Relaxed structures: SrNi2Si

One point defect at a time was put into SrNi2Si: Ni vacancy; Si-on-Ni antisite. The perfect cell has 32 atoms. Its lattice was held, and the atoms relaxed.

SrNi2Si (Pmmn), relaxed in r2SCAN:
{"group": "Pmmn", "origin": 2, "cell": {"a": 3.992, "b": 6.48, "c": 5.674}, "sites": [["Ni", "4e", 0.25, 0.0643, 0.6013], ["Si", "2b", 0.25, 0.75, 0.4039], ["Sr", "2a", 0.25, 0.25, 0.1181]]}

SrNi2Si (Pmmn), relaxed in PBEsol:
{"group": "Pmmn", "origin": 2, "cell": {"a": 3.97, "b": 6.443, "c": 5.626}, "sites": [["Ni", "4e", 0.25, 0.0635, 0.6038], ["Si", "2b", 0.25, 0.75, 0.4017], ["Sr", "2a", 0.25, 0.25, 0.1194]]}

A neutral Ni vacancy in SrNi2Si (Pmmn), 32-atom cell, relaxed in r2SCAN:
31
Lattice="0 6.4802 5.6735 0 -6.4802 5.6735 7.9849 0 5.6735" pbc="T T T"
Ni 0.014 -1.174 2.236
Si 1.996 0.01 2.218
Ni 0.027 1.232 2.31
Si 0.006 -3.232 3.364
Ni 1.996 -2.016 3.393
Sr 4.009 -0.06 5.004
Sr 1.996 3.233 6.312
Sr 1.996 -3.337 6.452
Ni 0.008 -1.201 7.942
Ni 3.984 -1.201 7.942
Si 1.996 -0.007 7.946
Ni 0.001 1.21 7.919
Ni 3.991 1.21 7.919
Ni 3.979 5.306 7.91
Ni 3.965 -5.248 7.983
Si 5.991 0.013 7.972
Si 3.986 3.248 9.038
Ni 5.985 -4.437 9.094
Si 4.024 -3.198 9.077
Ni 1.996 -2.105 9.099
Ni 6.021 -2.016 9.071
Ni 1.996 2.044 9.074
Ni 5.993 2.043 9.094
Si 7.954 3.282 9.077
Ni 5.956 4.464 9.071
Sr 7.968 -0.06 10.677
Sr 0.005 -0.013 10.672
Sr 3.987 -0.013 10.672
Sr 5.984 -3.251 12.014
Sr 5.994 3.229 12.014
Si 5.986 0.013 13.645

A neutral Ni vacancy in SrNi2Si (Pmmn), 32-atom cell, relaxed in PBEsol:
31
Lattice="0 6.4431 5.6257 0 -6.4431 5.6257 7.9397 0 5.6257" pbc="T T T"
Ni 0.014 -1.174 2.207
Si 1.985 0.018 2.192
Ni 0.027 1.229 2.274
Si 0.006 -3.214 3.348
Ni 1.985 -1.998 3.38
Sr 3.987 -0.052 4.956
Sr 1.985 3.218 6.268
Sr 1.985 -3.312 6.392
Ni 0.001 1.206 7.841
Ni 3.969 1.206 7.841
Ni 3.956 5.269 7.832
Ni 3.943 -5.214 7.899
Ni 0.007 -1.202 7.862
Ni 3.963 -1.202 7.862
Si 1.985 -0.01 7.871
Si 5.958 0.012 7.892
Ni 5.95 -4.418 9.032
Si 3.993 -3.189 9.01
Ni 1.985 -2.091 9.03
Ni 5.983 -2.001 9.012
Ni 1.985 2.027 9.011
Ni 5.959 2.026 9.032
Si 3.964 3.229 8.974
Si 7.916 3.254 9.01
Ni 5.926 4.442 9.012
Sr 7.922 -0.052 10.582
Sr 0.003 -0.012 10.576
Sr 3.967 -0.012 10.576
Sr 5.95 -3.228 11.921
Sr 5.959 3.215 11.921
Si 5.952 0.012 13.518

A neutral Si-on-Ni antisite in SrNi2Si (Pmmn), 32-atom cell, relaxed in r2SCAN:
32
Lattice="0 6.4802 5.6735 0 -6.4802 5.6735 7.9849 0 5.6735" pbc="T T T"
Si 1.996 -0.088 2.138
Ni 0 -1.179 2.219
Ni 0.094 1.241 2.338
Si 0 -3.219 3.378
Ni 1.996 -2.043 3.38
Si 1.996 1.94 3.591
Sr 0.018 -0.078 5.044
Sr 3.974 -0.078 5.044
Sr 1.996 -3.282 6.317
Sr 1.996 3.22 6.37
Ni 0.009 -1.173 7.921
Ni 3.983 -1.173 7.921
Ni 3.992 5.301 7.892
Ni 3.898 -5.24 8.011
Si 1.996 -0.008 7.991
Si 6.003 0.038 7.978
Ni 4 1.219 7.97
Si 4.067 -3.158 8.988
Si 7.911 3.322 8.988
Ni 5.975 -4.423 9.09
Ni 1.996 -2.165 9.06
Ni 6.028 -1.994 9.059
Ni 1.996 2.03 9.103
Ni 6.003 2.057 9.09
Si 3.992 3.262 9.051
Ni 5.95 4.487 9.06
Sr 4.01 -0.017 10.673
Sr 5.958 -3.259 12.001
Sr 6.02 3.221 12.001
Ni 7.977 1.219 13.644
Si 5.974 0.038 13.651
Sr 7.968 -0.017 16.346

A neutral Si-on-Ni antisite in SrNi2Si (Pmmn), 32-atom cell, relaxed in PBEsol:
32
Lattice="0 6.4431 5.6257 0 -6.4431 5.6257 7.9397 0 5.6257" pbc="T T T"
Si 1.985 -0.086 2.094
Ni -0.001 -1.18 2.185
Ni 0.089 1.237 2.3
Si 0.002 -3.201 3.359
Ni 1.985 -2.022 3.363
Si 1.985 1.92 3.568
Sr 0.01 -0.074 4.994
Sr 3.96 -0.074 4.994
Sr 1.985 -3.257 6.272
Sr 1.985 3.208 6.321
Ni 0.006 -1.175 7.845
Ni 3.964 -1.175 7.845
Ni 3.97 5.263 7.81
Ni 3.881 -5.206 7.926
Si 1.985 -0.012 7.912
Si 5.97 0.036 7.895
Ni 3.975 1.215 7.885
Si 4.047 -3.145 8.939
Si 7.863 3.298 8.939
Ni 5.947 -4.405 9.027
Ni 1.985 -2.148 8.999
Ni 5.995 -1.977 9.002
Ni 1.985 2.015 9.037
Ni 5.963 2.038 9.027
Si 3.967 3.242 8.985
Ni 5.914 4.466 9.002
Sr 3.985 -0.012 10.575
Sr 5.926 -3.236 11.911
Sr 5.983 3.207 11.911
Si 5.94 0.036 13.521
Ni 7.935 1.215 13.511
Sr 7.925 -0.012 16.2
